Relaxed structures: NbWMoS6

A uniaxial stress strained NbWMoS6 along [11-20]. Positive strain is tensile. Indices refer to the conventional cell of the ordered crystal (P3m1). The atoms and the rest of the lattice relaxed, so that the only stress is the imposed one.

NbWMoS6 (P3m1), relaxed in rVV10:
{"group": "P3m1", "cell": {"a": 3.27, "c": 18.354}, "sites": [["Mo", "1c", "2/3", "1/3", 0.3325], ["Nb", "1b", "1/3", "2/3", 0.6657], ["S", "1a", 0, 0, 0.5779], ["S", "1a", 0, 0, 0.7533], ["S", "1b", "1/3", "2/3", 0.2477], ["S", "1b", "1/3", "2/3", 0.4174], ["S", "1c", "2/3", "1/3", 0.0849], ["S", "1c", "2/3", "1/3", 0.9146], ["W", "1a", 0, 0, 0.9998]]}

NbWMoS6 (P3m1), relaxed in HSE06+D3(BJ):
{"group": "P3m1", "cell": {"a": 3.17, "c": 17.515}, "sites": [["Mo", "1c", "2/3", "1/3", 0.333], ["Nb", "1b", "1/3", "2/3", 0.6657], ["S", "1a", 0, 0, 0.5751], ["S", "1a", 0, 0, 0.7561], ["S", "1b", "1/3", "2/3", 0.2458], ["S", "1b", "1/3", "2/3", 0.4202], ["S", "1c", "2/3", "1/3", 0.0872], ["S", "1c", "2/3", "1/3", 0.9114], ["W", "1a", 0, 0, 0.9994]]}

NbWMoS6 (P3m1), -3% uniaxial strain along [11-20], relaxed in r2SCAN+D3(BJ):
{"group": "Cm", "cell": {"a": 5.631, "b": 3.128, "c": 18.324, "beta": 90.53}, "sites": [["Mo", "2a", 0.3347, 0, 0.333], ["Nb", "2a", 0.1694, 0.5, 0.6658], ["S", "2a", 0.0015, 0, 0.7531], ["S", "2a", 0.1636, 0.5, 0.2487], ["S", "2a", 0.1686, 0.5, 0.4173], ["S", "2a", 0.3298, 0, 0.9146], ["S", "2a", 0.3348, 0, 0.0838], ["S", "2a", 0.4965, 0.5, 0.5784], ["W", "2a", 0.001, 0, 0.9993]]}

NbWMoS6 (P3m1), -3% uniaxial strain along [11-20], relaxed in rVV10:
{"group": "Cm", "cell": {"a": 5.711, "b": 3.172, "c": 18.458, "beta": 90.56}, "sites": [["Mo", "2a", 0.3346, 0, 0.3327], ["Nb", "2a", 0.1692, 0.5, 0.6658], ["S", "2a", 0.0017, 0, 0.7536], ["S", "2a", 0.1633, 0.5, 0.2477], ["S", "2a", 0.1687, 0.5, 0.4176], ["S", "2a", 0.3299, 0, 0.9142], ["S", "2a", 0.3352, 0, 0.0849], ["S", "2a", 0.4963, 0.5, 0.5778], ["W", "2a", 0.0012, 0, 0.9996]]}

NbWMoS6 (P3m1), -3% uniaxial strain along [11-20], relaxed in HSE06+D3(BJ):
{"group": "Cm", "cell": {"a": 5.534, "b": 3.075, "c": 17.602, "beta": 90.49}, "sites": [["Mo", "2a", 0.3346, 0, 0.333], ["Nb", "2a", 0.1691, 0.5, 0.666], ["S", "2a", 0.0018, 0, 0.7568], ["S", "2a", 0.1635, 0.5, 0.2455], ["S", "2a", 0.1682, 0.5, 0.4204], ["S", "2a", 0.33, 0, 0.9109], ["S", "2a", 0.3346, 0, 0.0872], ["S", "2a", 0.4971, 0.5, 0.5751], ["W", "2a", 0.0011, 0, 0.9991]]}

NbWMoS6 (P3m1), -1.5% uniaxial strain along [11-20], relaxed in r2SCAN+D3(BJ):
{"group": "Cm", "cell": {"a": 5.608, "b": 3.176, "c": 18.283, "beta": 90.28}, "sites": [["Mo", "2a", 0.3341, 0, 0.3329], ["Nb", "2a", 0.1682, 0.5, 0.6657], ["S", "2a", 0.001, 0, 0.7529], ["S", "2a", 0.1652, 0.5, 0.2487], ["S", "2a", 0.1678, 0.5, 0.4171], ["S", "2a", 0.3312, 0, 0.9149], ["S", "2a", 0.3339, 0, 0.0839], ["S", "2a", 0.4983, 0.5, 0.5785], ["W", "2a", 0.0002, 0, 0.9994]]}

NbWMoS6 (P3m1), -1.5% uniaxial strain along [11-20], relaxed in rVV10:
{"group": "Cm", "cell": {"a": 5.687, "b": 3.221, "c": 18.405, "beta": 90.29}, "sites": [["Mo", "2a", 0.334, 0, 0.3326], ["Nb", "2a", 0.168, 0.5, 0.6657], ["S", "2a", 0.0009, 0, 0.7535], ["S", "2a", 0.1649, 0.5, 0.2477], ["S", "2a", 0.1677, 0.5, 0.4175], ["S", "2a", 0.3315, 0, 0.9144], ["S", "2a", 0.3342, 0, 0.0849], ["S", "2a", 0.4981, 0.5, 0.5779], ["W", "2a", 0.0006, 0, 0.9997]]}

NbWMoS6 (P3m1), -1.5% uniaxial strain along [11-20], relaxed in HSE06+D3(BJ):
{"group": "Cm", "cell": {"a": 5.514, "b": 3.123, "c": 17.558, "beta": 90.27}, "sites": [["Mo", "2a", 0.334, 0, 0.3329], ["Nb", "2a", 0.1679, 0.5, 0.6659], ["S", "2a", 0.0011, 0, 0.7565], ["S", "2a", 0.1649, 0.5, 0.2456], ["S", "2a", 0.1676, 0.5, 0.4202], ["S", "2a", 0.3315, 0, 0.9111], ["S", "2a", 0.3341, 0, 0.0872], ["S", "2a", 0.4985, 0.5, 0.5752], ["W", "2a", 0.0005, 0, 0.9992]]}

NbWMoS6 (P3m1), +1.5% uniaxial strain along [11-20], relaxed in r2SCAN+D3(BJ):
{"group": "Cm", "cell": {"a": 5.56, "b": 3.273, "c": 18.197, "beta": 90.29}, "sites": [["Mo", "2a", 0.1675, 0.5, 0.3327], ["Nb", "2a", 0.335, 0, 0.6657], ["S", "2a", 0.0011, 0, 0.7526], ["S", "2a", 0.1643, 0.5, 0.9153], ["S", "2a", 0.1671, 0.5, 0.0838], ["S", "2a", 0.3318, 0, 0.2487], ["S", "2a", 0.3346, 0, 0.4167], ["S", "2a", 0.4983, 0.5, 0.5787], ["W", "2a", 0.0001, 0, 0.9996]]}

NbWMoS6 (P3m1), +1.5% uniaxial strain along [11-20], relaxed in rVV10:
{"group": "Cm", "cell": {"a": 5.639, "b": 3.319, "c": 18.299, "beta": 90.31}, "sites": [["Mo", "2a", 0.1672, 0.5, 0.3325], ["Nb", "2a", 0.3348, 0, 0.6656], ["S", "2a", 0.0012, 0, 0.7532], ["S", "2a", 0.1648, 0.5, 0.9147], ["S", "2a", 0.1677, 0.5, 0.0849], ["S", "2a", 0.3313, 0, 0.2477], ["S", "2a", 0.3343, 0, 0.4173], ["S", "2a", 0.4982, 0.5, 0.578], ["W", "2a", 0.0006, 0, 0.9999]]}

NbWMoS6 (P3m1), +1.5% uniaxial strain along [11-20], relaxed in HSE06+D3(BJ):
{"group": "Cm", "cell": {"a": 5.468, "b": 3.218, "c": 17.483, "beta": 90.3}, "sites": [["Mo", "2a", 0.1672, 0.5, 0.3327], ["Nb", "2a", 0.3345, 0, 0.6658], ["S", "2a", 0.0012, 0, 0.7561], ["S", "2a", 0.1648, 0.5, 0.9117], ["S", "2a", 0.1677, 0.5, 0.0872], ["S", "2a", 0.3314, 0, 0.2457], ["S", "2a", 0.3342, 0, 0.4198], ["S", "2a", 0.4983, 0.5, 0.5754], ["W", "2a", 0.0007, 0, 0.9995]]}

NbWMoS6 (P3m1), +3% uniaxial strain along [11-20], relaxed in r2SCAN+D3(BJ):
{"group": "Cm", "cell": {"a": 5.534, "b": 3.321, "c": 18.155, "beta": 90.61}, "sites": [["Mo", "2a", 0.1678, 0.5, 0.3326], ["Nb", "2a", 0.3365, 0, 0.6657], ["S", "2a", 0.0022, 0, 0.7524], ["S", "2a", 0.1627, 0.5, 0.9155], ["S", "2a", 0.1685, 0.5, 0.0838], ["S", "2a", 0.3295, 0, 0.2487], ["S", "2a", 0.3353, 0, 0.4166], ["S", "2a", 0.4964, 0.5, 0.5788], ["W", "2a", 0.0011, 0, 0.9998]]}

NbWMoS6 (P3m1), +3% uniaxial strain along [11-20], relaxed in rVV10:
{"group": "Cm", "cell": {"a": 5.612, "b": 3.368, "c": 18.249, "beta": 90.64}, "sites": [["Mo", "2a", 0.1676, 0.5, 0.3325], ["Nb", "2a", 0.3364, 0, 0.6656], ["S", "2a", 0.0024, 0, 0.753], ["S", "2a", 0.1628, 0.5, 0.9149], ["S", "2a", 0.1689, 0.5, 0.0849], ["S", "2a", 0.3291, 0, 0.2478], ["S", "2a", 0.3352, 0, 0.4172], ["S", "2a", 0.4963, 0.5, 0.5781], ["W", "2a", 0.0014, 0, 0]]}

NbWMoS6 (P3m1), +3% uniaxial strain along [11-20], relaxed in HSE06+D3(BJ):
{"group": "Cm", "cell": {"a": 5.444, "b": 3.266, "c": 17.449, "beta": 90.61}, "sites": [["Mo", "2a", 0.1679, 0.5, 0.3326], ["Nb", "2a", 0.3358, 0, 0.6658], ["S", "2a", 0.0025, 0, 0.7559], ["S", "2a", 0.1626, 0.5, 0.912], ["S", "2a", 0.1685, 0.5, 0.0871], ["S", "2a", 0.3295, 0, 0.2457], ["S", "2a", 0.3354, 0, 0.4196], ["S", "2a", 0.4965, 0.5, 0.5756], ["W", "2a", 0.0012, 0, 0.9996]]}

NbWMoS6 (P3m1), +3% uniaxial strain along [11-20], other dimensions held, relaxed in r2SCAN+D3(BJ):
{"group": "Cm", "cell": {"a": 5.585, "b": 3.321, "c": 18.24, "beta": 90.0}, "sites": [["Mo", "2a", 0.1668, 0.5, 0.3326], ["Nb", "2a", 0.3359, 0, 0.6656], ["S", "2a", 0.1663, 0.5, 0.9161], ["S", "2a", 0.1664, 0.5, 0.0832], ["S", "2a", 0.3318, 0, 0.2493], ["S", "2a", 0.332, 0, 0.416], ["S", "2a", 0.4996, 0.5, 0.5794], ["S", "2a", 0.4999, 0.5, 0.7518], ["W", "2a", 0.0012, 0, 0.9998]]}

NbWMoS6 (P3m1), +3% uniaxial strain along [11-20], other dimensions held, relaxed in rVV10:
{"group": "Cm", "cell": {"a": 5.664, "b": 3.368, "c": 18.35, "beta": 90.0}, "sites": [["Mo", "2a", 0.1677, 0.5, 0.3325], ["Nb", "2a", 0.3356, 0, 0.6656], ["S", "2a", 0.1656, 0.5, 0.9155], ["S", "2a", 0.1657, 0.5, 0.0842], ["S", "2a", 0.3328, 0, 0.2484], ["S", "2a", 0.333, 0, 0.4166], ["S", "2a", 0.4994, 0.5, 0.5788], ["S", "2a", 0.4996, 0.5, 0.7524], ["W", "2a", 0.0006, 0, 0.9999]]}

NbWMoS6 (P3m1), +3% uniaxial strain along [11-20], other dimensions held, relaxed in HSE06+D3(BJ):
{"group": "Cm", "cell": {"a": 5.491, "b": 3.266, "c": 17.52, "beta": 90.0}, "sites": [["Mo", "2a", 0.1676, 0.5, 0.3326], ["Nb", "2a", 0.3352, 0, 0.6658], ["S", "2a", 0.1658, 0.5, 0.9125], ["S", "2a", 0.166, 0.5, 0.0866], ["S", "2a", 0.3325, 0, 0.2462], ["S", "2a", 0.3328, 0, 0.419], ["S", "2a", 0.4995, 0.5, 0.5762], ["S", "2a", 0.4998, 0.5, 0.7553], ["W", "2a", 0.0009, 0, 0.9996]]}
